Trigonal ZnHg7Nb4O18 from first principles

This crystal was modelled from Zn4Nb2O9 (P-3c1) by replacing 87.5% of the Zn by Hg in an ordered pattern.

We optimised the atoms and lattice with plane-wave PBE in VASP, keeping the symmetry. We then ran the hybrid PBE0@PBE (GPAW) on the result. For comparison we relaxed it with the machine-learned potential MACE-MPA-0.

Computing times, on virtual CPUs of a shared server
Method | k-points | One run
PBE (VASP) | 5×5×2 | not given
PBE0@PBE (GPAW) | 3×3×1 | 9 min on 16 CPUs
MACE-MPA-0 | n/a | 1.4 s on 1 CPU
One run is the wall time to compute the 30-atom cell from scratch, at fixed geometry with those k-points, plus any analysis of its bands, orbitals and charges, which differs between methods.

An atom moved by 0.9 Å as the cell relaxed, so its bonds may not be those that it was built with. A machine-learned potential finds that this structure, once disturbed, distorts and gains at least 20 meV per atom. The relaxed crystal lies within 0.1 Å of the higher symmetry P312. In a test of crystals so near a higher symmetry, about one in twenty had stopped over 1 meV per atom short of its minimum. Spin-orbit coupling is left out of the properties listed below, though the crystal holds Hg.

Trigonal, P3 (No. 143), with a = 5.736 Å, c = 14.769 Å
O 3d (0.2502, 0.2484, 0.7445), 3d (0.2502, 0.0018, 0.2555), 3d (0.0351, 0.3202, 0.5813), 3d (0.3009, 0.0026, 0.9094), 3d (0.3003, 0.2990, 0.0906), 3d (0.2853, 0.3202, 0.4187)
Hg 1b (1/3, 2/3, 0.9994), 1c (2/3, 1/3, 0.5006), 1c (2/3, 1/3, 0.0005), 1b (1/3, 2/3, 0.7314), 1c (2/3, 1/3, 0.7576), 1c (2/3, 1/3, 0.2441), 1b (1/3, 2/3, 0.2667)
Zn 1b (1/3, 2/3, 0.4993)
Nb 1a (0, 0, 0.3694), 1a (0, 0, 0.1412), 1a (0, 0, 0.6307), 1a (0, 0, 0.8587)

At 0 K, MACE-MPA-0 finds it unstable against strain.

Method | Band gap (eV) | Formation energy (eV/atom) | Volume per atom (Å³) | Harmonic-mean electron mass (m_e)
PBE | 0.33 | −1.398 | 14.03 | 0.132
PBE0@PBE | 2.41 | n/a | n/a | n/a
MACE-MPA-0 | n/a | −1.495 | 14.13 | n/a

In PBE the gap is direct; the valence edge is mainly O p and Hg d.